Mg6S2SeTe3 (P3m1)

This crystal was modelled from Cd6S2SeTe3 (P3m1; itself made from Cd2STe by substitution) by replacing Cd by Mg.

Method
The geometry is from r2SCAN (VASP, 450 eV cutoff) under symmetry constraints. Single-point runs followed with G0W0@HSE06 (VASP). Values from PBEsol (VASP) follow a separate relaxation.

Computing times, on virtual CPUs of a shared Intel Xeon server
Method | k-points | One run
r2SCAN (VASP) | 8×8×1 | 3.1 min on 1 CPU
PBEsol (VASP) | 8×8×1 | 98 s on 1 CPU
LAK (VASP) | 8×8×1 | 15 min on 1 CPU
mTASK (VASP) | 8×8×1 | 6.6 min on 1 CPU
r2SCANh (VASP) | 4×4×1 | 2.4 min on 2 CPUs
HSE06 (VASP) | 4×4×1 | 2 min on 2 CPUs
G0W0@HSE06 (VASP) | 3×3×1 | 21 min on 16 CPUs
evGW0@r2SCAN (VASP) | 3×3×1 | 12 min on 16 CPUs
One run is the wall time to compute the 12-atom cell from scratch, at fixed geometry with those k-points, plus any analysis of its bands, orbitals and charges, which differs between methods.

The G0W0@HSE06 gap is rough, as its basis and k-mesh aren't fully converged. Spin-orbit coupling is left out of the properties listed below, though the crystal holds Te. The formation energy's elemental references include the S8 molecule.

Structure
The crystal is trigonal (P3m1). Its primitive cell in extended XYZ format, in Å:
12
Lattice="0 2.1606 -3.7422 0 2.1606 3.7422 21.0903 0 0" pbc="T T T"
S 7.911 0 0
S 14.847 0 0
Se 0.846 0 0
Mg 3.422 0 0
Mg 0.098 2.161 1.247
Mg 10.35 0 0
Mg 7.317 2.161 1.247
Mg 17.286 0 0
Mg 14.252 2.161 1.247
Te 4.516 2.161 1.247
Te 11.451 2.161 1.247
Te 18.386 2.161 1.247

Properties
Property | Method and value
Band gap (eV) | r2SCAN gives 2.17, G0W0@HSE06 gives 3.29, PBEsol gives 1.48
Formation energy (eV/atom) | r2SCAN gives −1.272, PBEsol gives −1.040
Volume per atom (Å³) | r2SCAN gives 28.42, PBEsol gives 28.20
Harmonic-mean electron mass (m_e) | r2SCAN gives 0.255, PBEsol gives 0.220

In r2SCAN the gap is direct; the valence edge is mainly Te p; the conduction edge is mainly Mg s and S s. The self-consistent evGW0@r2SCAN in the program VASP gives a band gap of 3.29 eV. mTASK in the program VASP disagrees on the band gap, giving 4.37 eV.

Stability
At 0 K, the machine-learned potential SevenNet-l3i5 finds no imaginary vibration in a supercell of 48 atoms.